Relaxed structures from a DFT study of Y on Ti's site in TiO2 (I41/amd)

They can include metastable forms and reference structures, such as a clean host or a free molecule. Learned potentials proposed many of the starting structures, and made any amorphous part.

A periodic cell (O96Ti47Y, charge +3, atomic moments summing to 1.7 μB), relaxed in r2SCAN:
144
Lattice="0 -7.5551 9.58 0 7.5551 9.58 -11.3326 -7.5551 0" pbc="T T T"
O -3.728 -2.806 0.801
Ti -7.517 -4.722 1.228
O -5.639 -4.686 1.632
O -1.849 -0.785 1.607
O -9.32 -4.846 1.809
O -3.739 -4.757 3.186
O -0.006 -1.031 3.23
O -3.765 -0.925 3.183
O -7.428 -4.682 3.294
Ti -9.437 -8.518 3.621
Ti -5.559 -4.736 3.65
Ti -5.668 -0.978 3.599
Ti -1.907 -0.956 3.621
Ti -9.191 -4.784 3.757
O -0.004 2.756 3.797
O -9.464 -6.636 4.046
O -5.628 -6.641 4.006
O -1.926 -2.851 3.983
O -5.563 -2.843 4.033
O -1.861 0.924 4.043
O -9.438 -8.522 5.605
O -1.855 -4.763 5.562
O -5.657 -4.741 5.611
O -5.665 -0.967 5.592
O -1.903 -0.965 5.604
O -9.24 -4.732 5.685
O -2.097 2.823 5.687
Ti -9.438 -10.448 5.96
Ti -9.411 -6.661 6.031
Ti -5.688 -6.644 5.98
Ti -9.409 -2.853 6.014
Ti -1.907 -2.881 5.959
Ti -5.648 -2.842 6.01
Ti -5.654 0.911 5.982
Ti -1.926 0.906 6.032
O -0.005 -2.786 6.287
O -0.002 1.07 6.346
O -7.54 -6.694 6.409
O -3.796 -6.631 6.382
O -3.758 -2.864 6.42
O -7.527 -2.81 6.409
O -3.8 0.864 6.405
O -0.006 4.695 6.385
O -1.873 -6.607 7.905
O -9.509 -10.476 7.966
O -5.659 -6.598 7.989
O -9.431 -6.515 7.977
O -1.834 -2.917 7.964
O -9.445 -2.78 7.959
O -5.643 -2.821 8.012
O -5.68 0.957 7.989
O -1.907 1.037 7.976
O -1.898 4.78 7.966
Ti -0.005 -2.43 8.21
Ti 0 1.16 8.255
Ti -0.01 4.74 8.3
Ti -7.591 -10.394 8.398
Ti -7.537 -6.602 8.409
Ti -3.792 -6.598 8.388
Ti -7.53 -2.804 8.391
Ti -3.749 -2.842 8.401
Ti -7.548 0.96 8.391
Ti -3.801 0.951 8.405
O 0 -0.71 8.557
O -7.613 -8.504 8.787
O -3.766 -8.477 8.793
O -7.544 -4.7 8.791
O -3.747 -4.725 8.821
O -7.577 -0.923 8.791
O -3.726 -0.949 8.787
O -3.793 2.854 8.79
O -0.002 2.945 8.803
O -0.003 6.597 8.885
O -11.32 -12.681 9.057
O -0.05 -6.094 10.003
O -0.017 -2.509 10.101
O -0.006 1.022 10.288
O -7.608 -10.394 10.383
O -7.526 -6.607 10.371
O -3.839 -6.601 10.37
O -7.626 -2.806 10.379
O -3.737 -2.839 10.385
O -3.818 0.948 10.368
O -7.494 0.954 10.37
O -11.331 -2.855 10.453
Ti -7.548 -8.501 10.767
Ti -3.779 -8.475 10.783
Ti -7.56 -4.703 10.751
Ti -3.822 -4.726 10.809
Ti -7.566 -0.919 10.781
Ti -3.797 -0.946 10.766
Ti -0.009 -0.763 10.78
Ti -3.781 2.849 10.751
Ti -0.004 2.809 10.831
Ti -0.005 6.409 10.87
Y -11.327 -11.753 11.245
O -5.663 -8.515 11.187
O -9.444 -8.436 11.164
O -9.455 -4.738 11.177
O -5.704 -4.678 11.212
O -5.682 -0.963 11.186
O -1.902 -0.872 11.166
O -9.495 -0.777 11.187
O -1.889 2.825 11.175
O -2.018 -4.814 11.39
O -0.007 -0.965 12.699
O -7.561 -8.625 12.764
O -7.605 -4.747 12.765
O -3.786 -1.053 12.764
O -7.579 -0.941 12.762
O -0.006 2.799 12.773
O -3.915 -4.728 12.871
Ti -9.429 -8.549 13.14
Ti -1.917 -0.983 13.143
Ti -9.454 -4.748 13.158
Ti -5.785 -4.737 13.229
Ti -5.679 -0.977 13.177
Ti -1.891 2.816 13.158
Ti -2.149 -4.78 13.333
O -9.597 -10.458 13.535
O -9.424 -6.654 13.534
O -1.768 -2.897 13.545
O -1.915 0.905 13.534
O -5.738 -6.644 13.591
O -9.426 -2.855 13.566
O -5.761 -2.846 13.61
O -9.367 -8.553 15.114
O -9.484 -4.769 15.144
O -1.974 -0.991 15.117
O -5.684 -4.739 15.192
O -5.676 -0.967 15.167
Ti -9.354 -6.657 15.484
Ti -1.985 0.91 15.485
Ti -5.693 -2.842 15.587
Ti -1.936 -2.844 15.587
O -0.003 0.734 15.793
O -7.548 -6.629 15.966
O -7.583 -2.86 15.998
O -3.815 -2.809 15.992
O -9.468 -6.614 17.49
O -5.699 -2.819 17.592
Ti -0.003 0.672 17.621
Ti -3.815 -2.806 17.975
O -7.593 -4.723 18.399

A periodic cell (O96Ti47Y, atomic moments summing to 0.8 μB), relaxed in r2SCAN:
144
Lattice="0 -7.5551 9.58 0 7.5551 9.58 -11.3326 -7.5551 0" pbc="T T T"
O -3.782 -2.83 0.798
Ti -7.494 -4.726 1.26
O -5.624 -4.719 1.648
O -1.888 -0.953 1.609
O -11.33 -8.49 3.177
O -3.746 -4.726 3.203
O -3.778 -0.933 3.191
O -7.479 -4.735 3.275
Ti -9.437 -8.495 3.601
Ti -5.64 -4.724 3.646
Ti -5.665 -0.946 3.605
Ti -1.892 -0.933 3.596
Ti -9.432 -4.725 3.654
O -9.415 -6.619 4.016
O -5.621 -6.621 4.031
O -5.627 -2.827 4.028
O -1.891 -2.828 3.997
O -1.914 0.941 4.016
O -9.415 -8.5 5.59
O -9.377 -4.725 5.635
O -5.637 -4.724 5.624
O -1.858 -4.721 5.588
O -5.667 -0.946 5.599
O -1.921 -0.941 5.587
O -1.959 2.833 5.634
Ti -9.439 -10.396 5.971
Ti -9.418 -6.617 5.996
Ti -5.652 -6.62 6.008
Ti -9.419 -2.838 5.996
Ti -5.656 -2.829 6.005
Ti -1.9 -2.831 5.968
Ti -5.675 0.936 6.005
Ti -1.911 0.945 5.995
O -0.001 -2.717 6.322
O -7.533 -6.627 6.408
O -3.765 -6.619 6.419
O -7.535 -2.821 6.409
O -3.77 -2.827 6.415
O -3.797 0.931 6.409
O -0.001 0.969 6.362
O 0.001 4.695 6.362
O -9.463 -10.473 7.986
O -9.43 -6.572 7.968
O -5.655 -6.626 8.003
O -1.867 -6.531 7.984
O -9.433 -2.86 7.973
O -1.877 -2.884 7.976
O -5.657 -2.82 8
O -5.675 0.929 8
O -1.898 0.968 7.972
O -1.901 4.679 7.969
Ti -0.003 -2.651 8.288
Ti 0.001 1.004 8.323
Ti -0.002 4.661 8.323
O -11.331 -12.278 8.42
Ti -7.554 -10.403 8.408
Ti -7.552 -6.613 8.394
Ti -3.778 -6.596 8.406
Ti -7.552 -2.833 8.396
Ti -3.783 -2.841 8.408
Ti -3.782 0.945 8.395
Ti -7.55 0.954 8.409
O -11.304 -8.399 8.687
O -0.019 6.508 8.686
O -7.599 -8.507 8.794
O -3.73 -8.493 8.794
O -11.328 -4.723 8.781
O -7.537 -4.723 8.798
O -3.786 -4.719 8.821
O -7.584 -0.941 8.799
O -3.743 -0.948 8.798
O -3.79 2.833 8.798
O -11.305 -14.331 10.211
O -0.034 -2.67 10.21
O -0.005 0.968 10.343
O 0.001 4.696 10.343
O -7.521 -10.39 10.388
O -7.552 -6.614 10.378
O -3.807 -6.609 10.388
O -7.548 -2.834 10.379
O -3.802 -2.832 10.39
O -7.536 0.943 10.392
O -3.785 0.944 10.379
Y -11.33 -12.279 10.762
Ti -7.549 -8.506 10.785
Ti -3.777 -8.496 10.785
Ti -11.33 -4.724 10.786
Ti -7.564 -4.726 10.784
Ti -3.835 -4.721 10.837
Ti -11.329 -1.005 10.777
Ti -7.549 -0.946 10.79
Ti -3.778 -0.945 10.79
Ti 0.001 -0.887 10.777
Ti -3.763 2.834 10.785
O -9.442 -8.493 11.188
O -5.665 -8.498 11.193
O -9.448 -4.723 11.186
O -5.705 -4.722 11.227
O -9.439 -0.972 11.193
O -5.665 -0.942 11.199
O -1.892 -0.916 11.194
O -1.881 2.836 11.185
O -9.294 -12.258 11.319
O -2.036 -4.726 11.317
O -11.331 -8.515 12.757
O -7.551 -8.515 12.771
O -11.33 -4.725 12.763
O -7.582 -4.724 12.782
O -3.778 -0.963 12.775
O -7.551 -0.932 12.776
O -3.85 -4.722 12.855
O -11.331 -12.28 12.991
Ti -9.438 -8.513 13.176
Ti -9.447 -4.726 13.175
Ti -5.693 -4.723 13.226
Ti -1.908 -4.719 13.233
Ti -5.665 -0.945 13.19
Ti -1.893 -0.95 13.181
Ti -1.884 2.836 13.175
O -9.41 -10.387 13.599
O -9.436 -6.618 13.576
O -5.701 -6.621 13.608
O -9.438 -2.834 13.582
O -5.703 -2.827 13.609
O -1.913 -2.828 13.597
O -1.888 0.942 13.582
O -9.414 -8.505 15.167
O -9.477 -4.726 15.168
O -5.698 -4.723 15.204
O -5.668 -0.946 15.182
O -1.92 -0.947 15.171
Ti -9.429 -6.617 15.547
Ti -5.679 -2.829 15.587
Ti -1.912 -2.831 15.577
Ti -1.89 0.948 15.551
O -11.33 -6.728 15.902
O -7.563 -6.618 15.995
O -7.567 -2.826 15.999
O -3.799 -2.818 15.988
O -9.454 -6.559 17.557
O -5.676 -2.821 17.582
Ti -11.328 -6.795 17.869
Ti -3.782 -2.83 17.975
O -7.542 -4.727 18.401

A periodic cell (O96Ti47Y, charge +2, atomic moments summing to 0.9 μB), relaxed in r2SCAN:
144
Lattice="0 -7.5551 9.58 0 7.5551 9.58 -11.3326 -7.5551 0" pbc="T T T"
O -3.806 -2.826 0.809
Ti -7.508 -4.723 1.215
O -5.638 -4.719 1.637
O -1.906 -0.996 1.63
O -3.756 -4.722 3.197
O -3.776 -0.908 3.19
O -0.011 -0.883 3.198
O -7.451 -4.736 3.269
Ti -9.451 -8.497 3.608
Ti -5.607 -4.724 3.646
Ti -1.888 -0.949 3.599
Ti -9.265 -4.723 3.706
O -9.377 -6.62 4.036
O -5.62 -6.637 4.004
O -5.632 -2.811 4.002
O -1.889 -2.825 3.993
O -1.912 0.962 4.106
O -9.427 -8.507 5.598
O -5.663 -4.723 5.605
O -1.911 -4.724 5.576
O -1.911 -0.972 5.61
O -5.7 -0.913 5.567
O -9.389 -4.724 5.665
O -1.791 2.828 5.897
Ti -9.448 -10.378 5.996
Ti -9.44 -6.625 6.014
Ti -5.688 -6.633 5.97
Ti -1.884 -2.859 5.983
Ti -9.442 -2.823 6.016
Ti -5.693 -2.815 5.97
Ti -5.677 0.94 6.015
Ti -1.903 0.818 6.125
O -11.325 -6.662 6.413
O -3.793 -6.656 6.365
O -7.549 -6.641 6.399
O -11.327 -2.796 6.41
O -7.55 -2.806 6.405
O -3.794 -2.795 6.365
O -0.011 -2.805 6.365
O -3.791 0.965 6.427
O -9.447 -10.389 7.977
O -5.678 -6.669 7.967
O -9.421 -6.559 7.993
O -1.913 -6.602 7.957
O -9.422 -2.879 7.998
O -5.677 -2.771 7.968
O -1.915 -2.84 7.954
O -5.681 0.948 7.987
O -1.9 0.873 8.043
O -1.902 4.788 8.042
Ti -3.786 -6.697 8.308
Ti -3.793 -2.744 8.307
Ti -7.581 -10.392 8.397
Ti -11.299 -6.628 8.388
Ti -7.544 -6.638 8.385
Ti -11.305 -2.827 8.385
Ti -7.55 -2.804 8.39
Ti -0.015 -2.846 8.353
Ti -7.578 0.95 8.399
Ti -3.807 0.962 8.409
O -11.32 -12.276 8.64
O -3.954 -4.722 8.641
O -11.261 -0.981 8.748
O -11.247 -8.468 8.755
O -7.58 -8.505 8.8
O -3.805 -8.509 8.795
O -7.515 -4.721 8.806
O -7.579 -0.938 8.805
O -3.802 -0.934 8.795
O -3.772 2.833 8.802
O -0.028 2.83 8.783
O -0.204 -6.73 10.287
O -3.746 -6.577 10.332
O -3.77 -2.863 10.334
O -0.229 -2.717 10.282
O -7.514 -10.384 10.384
O -7.582 -6.61 10.38
O -7.575 -2.834 10.386
O -7.523 0.941 10.386
O -3.811 0.937 10.389
O -0.012 0.951 10.375
O -0.016 4.711 10.373
Ti -4.111 -4.721 10.459
Ti -7.688 -4.723 10.72
Ti -0.05 2.83 10.729
Ti -7.562 -8.503 10.792
Ti -3.776 -8.501 10.797
Ti -7.562 -0.941 10.793
Ti -3.776 -0.938 10.797
Ti 0 -0.923 10.764
Ti -3.788 2.834 10.784
Ti -0.002 6.582 10.766
Y -0.026 -4.725 10.891
O -9.453 -8.547 11.197
O -5.664 -8.463 11.186
O -9.488 -4.72 11.192
O -5.665 -0.977 11.189
O -9.454 -0.91 11.197
O -1.907 -0.891 11.212
O -1.907 2.829 11.178
O -9.31 -12.265 11.329
O -5.749 -4.725 11.264
O -2.395 -4.678 11.573
O -3.323 -4.784 12.56
O -7.549 -8.44 12.774
O -7.665 -4.724 12.829
O -7.551 -0.999 12.779
O -3.775 -0.985 12.771
O -0.009 -1.022 12.781
O -0.047 2.832 12.76
O -11.241 -12.271 13.093
Ti -9.452 -8.505 13.188
Ti -5.667 -8.475 13.167
Ti -9.586 -4.72 13.23
Ti -5.947 -4.723 13.238
Ti -5.666 -0.97 13.17
Ti -1.888 -0.949 13.179
Ti -1.91 2.828 13.172
O -9.36 -10.381 13.62
O -9.498 -6.619 13.583
O -5.555 -6.555 13.562
O -5.556 -2.892 13.56
O -9.498 -2.829 13.582
O -1.888 0.93 13.574
Ti -1.59 -4.724 13.693
O -1.936 -2.861 13.691
O -5.701 -0.981 15.149
O -9.435 -8.494 15.18
O -9.483 -4.723 15.17
O -5.747 -4.724 15.178
O -1.903 -0.922 15.193
Ti -9.445 -6.625 15.576
Ti -5.679 -2.834 15.597
Ti -1.88 0.966 15.565
Ti -1.911 -2.713 15.7
O -0.011 0.912 15.947
O -7.561 -6.6 15.977
O -3.791 -2.856 16.008
O -7.56 -2.848 15.978
O -9.449 -6.612 17.56
O -5.681 -2.837 17.566
Ti -0.01 0.94 17.937
Ti -3.808 -2.847 17.993
O -7.567 -4.723 18.399

A periodic cell (O48Ti23Y, charge +3, net moment 2 μB), relaxed in HSE06:
72
Lattice="0 0 9.58 -7.5551 7.5551 0 -9.4438 -1.8888 4.79" pbc="T T T"
Ti -3.856 2.848 1.226
Ti -7.514 6.288 1.221
O -9.367 6.768 1.52
O -5.735 2.808 1.662
O -7.518 6.673 3.13
O -11.297 6.75 3.13
O -7.69 2.694 3.183
O -3.959 2.835 3.3
Ti -9.5 3.288 3.435
Ti -9.403 6.868 3.467
Ti -5.59 -0.96 3.591
Ti -5.835 2.788 3.638
O -9.424 4.987 3.751
O -5.757 0.905 4.04
O -1.822 1.084 3.997
O -13.167 4.71 3.998
O -5.796 4.682 4.007
O -9.378 0.431 4.232
O -9.455 -0.499 5.164
O -9.46 3.176 5.307
O -9.49 6.706 5.471
O -5.624 -0.963 5.556
O -13.286 2.832 5.577
O -5.743 2.799 5.6
Ti -5.637 0.895 5.998
Ti -1.94 1.021 5.984
Ti -13.22 4.711 5.964
Ti -5.661 4.667 5.99
Ti -9.477 4.93 5.985
Y -9.452 1.419 6.344
O -15.128 4.749 6.348
O -3.762 0.939 6.415
O -11.339 4.784 6.393
O -7.558 4.796 6.425
O -7.426 0.804 6.598
O -11.508 0.97 6.606
O -1.806 0.91 7.91
O -13.228 4.666 7.941
O -9.453 4.684 7.903
O -5.679 4.599 7.986
O -5.525 0.98 8.064
Ti -7.553 4.559 8.323
Ti -3.667 0.978 8.422
Ti -15.096 4.646 8.362
Ti -11.353 4.765 8.366
Ti -7.282 0.823 8.484
Ti -11.655 1.035 8.508
O -9.434 0.951 8.513
O -7.467 -1.006 8.796
O -7.648 2.728 8.781
O -3.653 2.844 8.838
O -11.329 2.862 8.795
O -11.268 6.622 8.781
O -7.536 6.467 8.857
O -15.047 4.656 10.328
O -7.43 0.848 10.447
O -3.803 0.961 10.359
O -7.561 4.58 10.414
O -11.312 4.751 10.35
O -11.481 0.987 10.457
Ti -7.412 -1.072 10.747
Ti -11.285 6.633 10.742
Ti -7.598 2.638 10.81
Ti -11.367 2.886 10.783
O -9.402 -1.094 11.038
O -9.481 2.844 11.108
O -5.604 -1.008 11.182
O -13.249 2.86 11.215
O -7.521 -1.082 12.708
O -11.319 2.855 12.746
Ti -9.367 -1.341 12.827
Ti -13.232 2.825 13.179

A periodic cell (O48Ti23Y, charge +2, net moment 1 μB), relaxed in HSE06:
72
Lattice="0 0 9.58 -7.5551 7.5551 0 -9.4438 -1.8888 4.79" pbc="T T T"
Ti -4.129 2.881 0.871
Ti -7.551 6.563 1.167
O -9.451 6.614 1.616
O -5.749 2.857 1.696
O -3.278 2.792 2.921
O -7.544 6.634 3.156
O -11.322 6.679 3.172
O -7.677 2.843 3.252
Ti -5.644 -0.873 3.571
Ti -9.611 2.8 3.585
Ti -5.978 2.852 3.65
Ti -9.425 6.585 3.57
O -9.498 0.948 3.832
O -5.589 1.006 3.989
O -5.631 4.69 3.966
O -13.244 4.773 3.987
O -9.445 4.78 3.958
O -1.849 0.981 4.089
O -9.518 -1.084 5.46
O -5.664 -0.908 5.547
O -13.285 2.849 5.515
O -9.703 2.938 5.473
O -5.705 2.844 5.568
O -9.479 6.6 5.579
Ti -5.608 0.961 6
Ti -9.489 4.726 5.954
Ti -5.726 4.737 5.965
Ti -13.245 4.784 5.977
Ti -1.857 0.824 6.051
Y -9.432 0.922 6.07
O -3.743 0.961 6.41
O -15.112 4.741 6.387
O -7.61 4.678 6.362
O -11.38 4.785 6.415
O -7.401 0.975 6.534
O -11.837 1.035 6.751
O -9.484 4.629 7.947
O -5.713 4.745 7.918
O -5.556 0.88 8.026
O -1.852 0.89 7.984
O -13.231 4.7 7.952
O -9.333 0.96 8.26
Ti -7.617 4.738 8.346
Ti -3.697 0.87 8.363
Ti -15.12 4.724 8.369
Ti -11.363 4.728 8.365
Ti -7.357 0.92 8.472
O -3.91 2.86 8.668
O -7.544 6.54 8.72
O -7.479 -0.961 8.822
O -7.468 2.813 8.841
O -11.286 6.597 8.801
Ti -11 0.945 8.872
O -11.383 2.828 8.881
O -3.748 1.003 10.33
O -15.136 4.697 10.335
O -7.595 4.708 10.338
O -7.532 0.937 10.431
O -11.375 4.78 10.38
O -11.219 0.961 10.625
Ti -7.691 2.839 10.726
Ti -7.538 -0.967 10.781
Ti -11.419 2.987 10.816
Ti -11.316 6.658 10.797
O -9.412 -1.028 11.169
O -5.648 -0.924 11.191
O -13.272 2.875 11.162
O -9.491 2.917 11.169
O -7.527 -0.919 12.761
O -11.422 2.903 12.757
Ti -9.392 -0.955 13.141
Ti -13.325 2.967 13.116

A periodic cell (O48Ti23Y, charge +1), relaxed in HSE06:
72
Lattice="0 0 9.58 -7.5551 7.5551 0 -9.4438 -1.8888 4.79" pbc="T T T"
Ti -4.024 2.875 1.012
Ti -7.551 6.561 1.163
O -9.45 6.623 1.609
O -5.722 2.855 1.701
O -3.368 2.766 2.923
O -7.646 2.845 3.238
O -7.541 6.625 3.151
O -11.327 6.673 3.174
Ti -5.648 -0.893 3.578
Ti -9.583 2.817 3.581
Ti -5.944 2.846 3.637
Ti -9.43 6.606 3.568
O -9.497 0.951 3.825
O -5.627 0.996 3.999
O -5.641 4.694 3.977
O -13.234 4.764 3.992
O -9.433 4.791 3.951
O -1.821 0.954 4.088
O -9.481 -1.092 5.449
O -13.318 2.862 5.527
O -9.629 2.954 5.465
O -5.68 -0.911 5.557
O -5.699 2.842 5.574
O -9.484 6.606 5.581
Ti -1.87 0.855 6.037
Ti -5.631 0.959 6.015
Ti -9.477 4.744 5.952
Ti -5.702 4.732 5.971
Ti -13.242 4.769 5.979
Y -9.523 0.923 6.073
O -3.758 0.95 6.414
O -15.114 4.74 6.392
O -7.591 4.7 6.365
O -11.374 4.772 6.409
O -7.441 0.965 6.53
O -11.732 1.028 6.743
O -9.473 4.652 7.943
O -5.693 4.705 7.929
O -5.583 0.927 8.022
O -1.866 0.885 7.977
O -13.232 4.715 7.958
O -9.385 0.959 8.262
Ti -7.603 4.735 8.344
Ti -7.418 0.927 8.449
Ti -3.72 0.903 8.374
Ti -15.118 4.723 8.369
Ti -11.357 4.733 8.367
O -3.789 2.86 8.748
O -7.537 6.534 8.712
O -7.492 -0.956 8.815
Ti -11.105 0.944 8.759
O -7.499 2.813 8.833
O -11.298 6.602 8.796
O -11.36 2.859 8.881
O -3.801 0.974 10.33
O -15.135 4.703 10.34
O -7.581 4.703 10.34
O -7.526 0.939 10.433
O -11.364 4.778 10.382
O -11.307 0.962 10.55
Ti -7.666 2.828 10.725
Ti -7.542 -0.96 10.78
Ti -11.4 2.967 10.803
Ti -11.325 6.657 10.79
O -9.42 -1.004 11.162
O -5.656 -0.94 11.196
O -13.259 2.884 11.176
O -9.474 2.895 11.165
O -7.534 -0.925 12.756
O -11.4 2.914 12.757
Ti -9.405 -0.948 13.133
Ti -13.3 2.921 13.144

A periodic cell (O48Ti23Y, net moment 1 μB), relaxed in HSE06:
72
Lattice="0 0 9.58 -7.5551 7.5551 0 -9.4438 -1.8888 4.79" pbc="T T T"
Ti -7.538 6.548 1.177
Ti -3.836 2.849 1.256
O -9.44 6.632 1.598
O -5.705 2.849 1.662
O -7.545 6.691 3.142
O -7.611 2.764 3.192
O -11.335 6.659 3.175
O -3.863 2.841 3.273
Ti -9.461 3.073 3.49
Ti -5.651 -0.937 3.609
O -9.441 0.944 3.61
Ti -5.68 2.807 3.645
Ti -9.437 6.722 3.553
O -9.409 4.86 3.898
O -1.919 0.996 4.032
O -13.214 4.722 4.015
O -5.743 4.716 4.017
O -5.695 0.927 4.054
O -9.395 -1.121 5.389
O -9.5 3.008 5.391
O -9.462 6.642 5.547
O -5.657 -0.95 5.588
O -13.245 2.843 5.586
O -5.639 2.826 5.604
Y -9.443 0.943 5.944
Ti -1.873 0.976 6
Ti -13.219 4.721 5.995
Ti -5.662 4.715 5.99
Ti -9.454 4.784 5.966
Ti -5.605 0.926 6.051
O -3.736 0.936 6.448
O -15.103 4.688 6.408
O -7.558 4.707 6.386
O -11.339 4.769 6.408
O -7.402 0.949 6.545
O -11.486 0.965 6.542
O -9.451 4.63 7.93
O -1.828 1.008 7.978
O -13.219 4.716 7.972
O -5.661 4.665 7.963
O -5.575 0.922 8.061
O -9.441 0.939 8.171
Ti -7.562 4.613 8.341
Ti -7.558 0.904 8.439
Ti -11.349 0.989 8.439
Ti -3.768 0.972 8.432
Ti -15.11 4.697 8.384
Ti -11.333 4.751 8.383
O -7.578 6.471 8.683
O -7.502 -0.969 8.82
O -7.51 2.782 8.826
O -11.371 2.857 8.82
O -3.737 2.851 8.844
O -11.24 6.615 8.808
O -7.542 4.693 10.337
O -7.555 0.922 10.428
O -11.34 0.97 10.426
O -3.808 0.954 10.394
O -15.077 4.698 10.361
O -11.374 4.748 10.361
Ti -7.521 -0.969 10.773
Ti -7.565 2.802 10.791
Ti -11.359 2.858 10.775
Ti -11.33 6.617 10.78
O -9.426 -1.064 11.115
O -9.459 2.96 11.118
O -5.659 -0.954 11.208
O -13.227 2.854 11.209
O -7.552 -0.953 12.755
O -11.332 2.838 12.753
Ti -9.425 -1.184 13.066
Ti -13.236 2.83 13.188

A periodic cell (O48Ti23Y, charge -1), relaxed in HSE06:
72
Lattice="0 0 9.58 -7.5551 7.5551 0 -9.4438 -1.8888 4.79" pbc="T T T"
Ti -7.542 6.562 1.148
Ti -3.823 2.843 1.247
O -5.685 2.841 1.64
O -9.44 6.606 1.592
O -7.541 6.671 3.141
O -7.578 2.862 3.162
O -11.337 6.649 3.169
O -3.863 2.829 3.273
Ti -9.454 2.839 3.515
Ti -5.659 -0.938 3.598
Ti -5.685 2.82 3.632
Ti -9.433 6.624 3.555
O -9.438 0.943 3.757
O -9.428 4.809 3.914
O -5.722 0.931 4.042
O -1.918 0.969 4.023
O -13.216 4.721 4.014
O -5.707 4.728 4.017
O -9.439 -1.102 5.414
O -9.486 2.989 5.415
O -9.455 6.631 5.545
O -5.653 -0.949 5.578
O -13.25 2.841 5.577
O -5.665 2.829 5.592
Ti -9.452 4.768 5.936
Y -9.443 0.942 5.988
Ti -5.617 0.932 6.04
Ti -1.88 0.95 5.987
Ti -13.219 4.721 5.988
Ti -5.667 4.718 5.986
O -3.757 0.95 6.428
O -15.104 4.707 6.398
O -7.56 4.727 6.38
O -11.34 4.756 6.4
O -7.398 0.942 6.563
O -11.489 0.971 6.56
O -1.862 0.9 7.946
O -9.454 4.652 7.931
O -13.22 4.714 7.961
O -5.658 4.668 7.956
O -5.574 0.932 8.06
O -9.439 0.939 8.22
Ti -7.568 4.704 8.345
Ti -3.766 0.957 8.42
Ti -15.116 4.715 8.378
Ti -11.328 4.731 8.376
Ti -11.354 0.95 8.459
Ti -7.556 0.938 8.461
O -7.544 6.521 8.702
O -7.499 -0.964 8.819
O -7.511 2.808 8.819
O -3.708 2.845 8.835
O -11.373 2.851 8.818
O -11.278 6.602 8.809
O -7.556 4.702 10.336
O -7.521 0.932 10.434
O -3.785 0.949 10.385
O -11.376 0.958 10.43
O -15.1 4.708 10.36
O -11.356 4.737 10.359
Ti -7.53 -0.967 10.779
Ti -7.559 2.826 10.779
Ti -11.354 2.856 10.776
Ti -11.327 6.612 10.778
O -9.43 -0.979 11.121
O -9.457 2.876 11.124
O -5.651 -0.952 11.197
O -13.236 2.853 11.195
O -7.536 -0.999 12.737
O -11.351 2.878 12.735
Ti -9.44 -0.961 13.094
Ti -13.231 2.83 13.177

A periodic cell (O48Ti23Y, charge +3, net moment 2 μB), relaxed in DD-RSH-CAM:
72
Lattice="0 0 9.58 -7.5551 7.5551 0 -9.4438 -1.8888 4.79" pbc="T T T"
Ti -3.858 2.845 1.223
Ti -7.518 6.273 1.234
O -9.371 6.742 1.544
O -5.733 2.795 1.667
O -11.306 6.739 3.123
O -7.523 6.672 3.124
O -7.681 2.733 3.174
O -3.959 2.84 3.287
Ti -9.498 3.297 3.431
Ti -9.415 6.852 3.482
Ti -5.601 -0.959 3.59
Ti -5.82 2.796 3.639
O -9.436 4.988 3.776
O -1.858 1.073 4.003
O -13.172 4.712 4.009
O -5.781 4.688 4.018
O -5.762 0.909 4.053
O -9.375 0.418 4.21
O -9.448 -0.498 5.132
O -9.464 3.176 5.297
O -5.635 -0.962 5.546
O -9.476 6.704 5.48
O -13.278 2.832 5.569
O -5.73 2.805 5.589
Ti -5.63 0.899 5.996
Ti -1.944 1.015 5.973
Ti -13.219 4.715 5.966
Ti -5.656 4.677 5.989
Ti -9.477 4.929 5.988
Y -9.454 1.405 6.311
O -3.76 0.948 6.421
O -15.13 4.728 6.364
O -11.337 4.785 6.406
O -7.556 4.779 6.439
O -7.419 0.844 6.609
O -11.51 0.979 6.618
O -1.806 0.897 7.896
O -13.228 4.678 7.932
O -9.451 4.673 7.894
O -5.677 4.622 7.976
O -5.517 0.952 8.058
Ti -7.545 4.561 8.329
Ti -3.667 0.969 8.423
Ti -15.096 4.658 8.367
Ti -11.354 4.76 8.371
Ti -7.268 0.834 8.483
Ti -11.66 1.025 8.507
O -9.437 0.957 8.484
O -7.473 -0.997 8.8
O -7.611 2.733 8.798
O -3.67 2.842 8.848
O -11.345 2.857 8.807
O -11.261 6.617 8.795
O -7.54 6.466 8.874
O -3.778 0.958 10.35
O -15.048 4.662 10.321
O -11.316 4.748 10.343
O -7.449 0.854 10.433
O -11.464 0.987 10.443
O -7.562 4.575 10.409
Ti -7.419 -1.061 10.739
Ti -11.296 6.63 10.745
Ti -7.593 2.65 10.81
Ti -11.367 2.88 10.781
O -9.405 -1.094 11.05
O -9.479 2.847 11.123
O -5.611 -0.994 11.187
O -13.245 2.854 11.226
O -7.529 -1.094 12.689
O -11.318 2.867 12.739
Ti -9.373 -1.354 12.828
Ti -13.229 2.826 13.183
